Relaxed structures: LaPrV2O6

In LaPrV2O6, every Pr atom was replaced by Y or Gd. Each began in the structure of LaPrV2O6, and the atoms and the lattice relaxed within its symmetry.

LaYV2O6 (P4/mmm), spin-polarized, not the ground state, unstable to distortion according to a learned potential, relaxed in PBE:
{"group": "P4/mmm", "cell": {"a": 3.873, "c": 7.681}, "sites": [["La", "1a", 0, 0, 0], ["O", "1c", 0.5, 0.5, 0], ["O", "1d", 0.5, 0.5, 0.5], ["O", "4i", 0, 0.5, 0.2592], ["V", "2h", 0.5, 0.5, 0.2535], ["Y", "1b", 0, 0, 0.5]]}
